Relaxed structures: Al2PAs

In Al2PAs, one Al atom in 16 (next to 3 As and 1 P) was replaced by Zn or Sn. All runs used one cell of 32 atoms, in which the atoms and the lattice relaxed.

Zn substituting for Al (next to 3 As and 1 P) in Al2PAs (R3m), 1 in 16, spin-polarized, relaxed in PBE (VASP):
{"group": "R3m", "cell": {"a": 7.915, "c": 39.162}, "sites": [["Al", "3a", 0, 0, 0.0027], ["Al", "3a", 0, 0, 0.25], ["Al", "3a", 0, 0, 0.7501], ["Al", "9b", 0.0002, 0.5001, 0.0027], ["Al", "9b", 0.0011, 0.5005, 0.497], ["Al", "9b", 0.1671, 0.3342, 0.5832], ["Al", "9b", 0.1678, 0.3356, 0.0831], ["As", "3a", 0, 0, 0.1867], ["As", "3a", 0, 0, 0.9395], ["As", "9b", 0.0011, 0.5006, 0.1871], ["As", "9b", 0.1667, 0.3335, 0.2726], ["P", "3a", 0, 0, 0.4354], ["P", "3a", 0, 0, 0.6889], ["P", "9b", 0.0007, 0.5004, 0.6887], ["P", "9b", 0.1669, 0.3338, 0.7695], ["Zn", "3a", 0, 0, 0.4952]]}

Sn substituting for Al (next to 3 As and 1 P) in Al2PAs (R3m), 1 in 16, relaxed in PBE (VASP):
{"group": "R3m", "cell": {"a": 7.985, "c": 39.017}, "sites": [["Al", "3a", 0, 0, 0.0035], ["Al", "3a", 0, 0, 0.2504], ["Al", "3a", 0, 0, 0.7495], ["Al", "9b", 0.0033, 0.5016, 0.7491], ["Al", "9b", 0.1667, 0.3334, 0.3363], ["Al", "9b", 0.1675, 0.335, 0.5849], ["Al", "9b", 0.1692, 0.3385, 0.8294], ["As", "3a", 0, 0, 0.1866], ["As", "3a", 0, 0, 0.9401], ["As", "9b", 0.0006, 0.5003, 0.9391], ["As", "9b", 0.1784, 0.3568, 0.5212], ["P", "3a", 0, 0, 0.4327], ["P", "3a", 0, 0, 0.6883], ["P", "9b", 0.0004, 0.5002, 0.4353], ["P", "9b", 0.1667, 0.3334, 0.0216], ["Sn", "3a", 0, 0, 0.4983]]}
